Relaxed structures: Nb5Si3

In Nb5Si3, one Si atom in 12 was replaced by Mn or Pt. All runs used one cell of 32 atoms, in which the atoms and the lattice relaxed.

Mn substituting for Si in Nb5Si3 (P63/mcm), 1 in 12, relaxed in r2SCAN:
{"group": "Amm2", "cell": {"a": 10.5, "b": 13.202, "c": 7.481}, "sites": [["Mn", "2b", 0.5, 0, 0.5928], ["Nb", "2a", 0, 0, 0.2488], ["Nb", "2b", 0.5, 0, 0.2501], ["Nb", "4c", 0.246, 0, 0.7623], ["Nb", "4d", 0, 0.1285, 0.8726], ["Nb", "4e", 0.5, 0.124, 0.8646], ["Nb", "8f", 0.1251, 0.1655, 0.5], ["Nb", "8f", 0.2481, 0.1241, 0.1245], ["Nb", "8f", 0.376, 0.1671, 0.5026], ["Si", "2a", 0, 0, 0.6081], ["Si", "4c", 0.2601, 0, 0.4004], ["Si", "4d", 0, 0.1965, 0.1962], ["Si", "4e", 0.5, 0.1936, 0.1938], ["Si", "8f", 0.2504, 0.1973, 0.8029]]}

Mn substituting for Si in Nb5Si3 (P63/mcm), 1 in 12, relaxed in PBEsol:
{"group": "Amm2", "cell": {"a": 10.426, "b": 13.102, "c": 7.449}, "sites": [["Mn", "2b", 0.5, 0, 0.595], ["Nb", "2a", 0, 0, 0.2492], ["Nb", "2b", 0.5, 0, 0.2495], ["Nb", "4c", 0.2481, 0, 0.759], ["Nb", "4d", 0, 0.1275, 0.8746], ["Nb", "4e", 0.5, 0.1232, 0.8651], ["Nb", "8f", 0.1252, 0.1655, 0.5004], ["Nb", "8f", 0.2476, 0.1241, 0.1246], ["Nb", "8f", 0.3762, 0.1671, 0.502], ["Si", "2a", 0, 0, 0.6086], ["Si", "4c", 0.2594, 0, 0.3994], ["Si", "4d", 0, 0.1969, 0.1972], ["Si", "4e", 0.5, 0.194, 0.1935], ["Si", "8f", 0.2503, 0.1971, 0.8031]]}

Mn substituting for Si in Nb5Si3 (P63/mcm), 1 in 12, relaxed in r2SCAN+rVV10:
{"group": "Amm2", "cell": {"a": 10.474, "b": 13.179, "c": 7.464}, "sites": [["Mn", "2b", 0.5, 0, 0.5926], ["Nb", "2a", 0, 0, 0.2468], ["Nb", "2b", 0.5, 0, 0.2493], ["Nb", "4c", 0.2456, 0, 0.7634], ["Nb", "4d", 0, 0.1283, 0.8724], ["Nb", "4e", 0.5, 0.1238, 0.8653], ["Nb", "8f", 0.1251, 0.1655, 0.4998], ["Nb", "8f", 0.2486, 0.124, 0.1246], ["Nb", "8f", 0.3761, 0.1669, 0.5027], ["Si", "2a", 0, 0, 0.6071], ["Si", "4c", 0.2599, 0, 0.4008], ["Si", "4d", 0, 0.1966, 0.1961], ["Si", "4e", 0.5, 0.1939, 0.1942], ["Si", "8f", 0.2504, 0.1974, 0.8029]]}

Pt substituting for Si in Nb5Si3 (P63/mcm), 1 in 12, relaxed in r2SCAN:
{"group": "Amm2", "cell": {"a": 10.489, "b": 13.26, "c": 7.523}, "sites": [["Nb", "2a", 0, 0, 0.2478], ["Nb", "2b", 0.5, 0, 0.2376], ["Nb", "4c", 0.2507, 0, 0.7563], ["Nb", "4d", 0, 0.1269, 0.8747], ["Nb", "4e", 0.5, 0.1289, 0.8757], ["Nb", "8f", 0.125, 0.1664, 0.5001], ["Nb", "8f", 0.2469, 0.1267, 0.126], ["Nb", "8f", 0.3744, 0.1704, 0.4994], ["Pt", "2b", 0.5, 0, 0.5995], ["Si", "2a", 0, 0, 0.607], ["Si", "4c", 0.253, 0, 0.3952], ["Si", "4d", 0, 0.1968, 0.1968], ["Si", "4e", 0.5, 0.1957, 0.1972], ["Si", "8f", 0.2497, 0.1957, 0.8035]]}

Pt substituting for Si in Nb5Si3 (P63/mcm), 1 in 12, relaxed in PBEsol:
{"group": "Amm2", "cell": {"a": 10.425, "b": 13.165, "c": 7.486}, "sites": [["Nb", "2a", 0, 0, 0.2479], ["Nb", "2b", 0.5, 0, 0.2377], ["Nb", "4c", 0.2518, 0, 0.7555], ["Nb", "4d", 0, 0.1263, 0.876], ["Nb", "4e", 0.5, 0.1282, 0.8756], ["Nb", "8f", 0.125, 0.1663, 0.5002], ["Nb", "8f", 0.2467, 0.1264, 0.1258], ["Nb", "8f", 0.3744, 0.1703, 0.4993], ["Pt", "2b", 0.5, 0, 0.5986], ["Si", "2a", 0, 0, 0.6077], ["Si", "4c", 0.2532, 0, 0.395], ["Si", "4d", 0, 0.197, 0.1974], ["Si", "4e", 0.5, 0.1958, 0.1971], ["Si", "8f", 0.2495, 0.1957, 0.8034]]}

Pt substituting for Si in Nb5Si3 (P63/mcm), 1 in 12, relaxed in r2SCAN+rVV10:
{"group": "Amm2", "cell": {"a": 10.463, "b": 13.236, "c": 7.506}, "sites": [["Nb", "2a", 0, 0, 0.2463], ["Nb", "2b", 0.5, 0, 0.237], ["Nb", "4c", 0.2502, 0, 0.7572], ["Nb", "4d", 0, 0.1266, 0.8747], ["Nb", "4e", 0.5, 0.1287, 0.8761], ["Nb", "8f", 0.125, 0.1664, 0.5], ["Nb", "8f", 0.2473, 0.1265, 0.1259], ["Nb", "8f", 0.3744, 0.1703, 0.4995], ["Pt", "2b", 0.5, 0, 0.5996], ["Si", "2a", 0, 0, 0.6063], ["Si", "4c", 0.253, 0, 0.3956], ["Si", "4d", 0, 0.1969, 0.1968], ["Si", "4e", 0.5, 0.1959, 0.1975], ["Si", "8f", 0.2497, 0.1959, 0.8034]]}
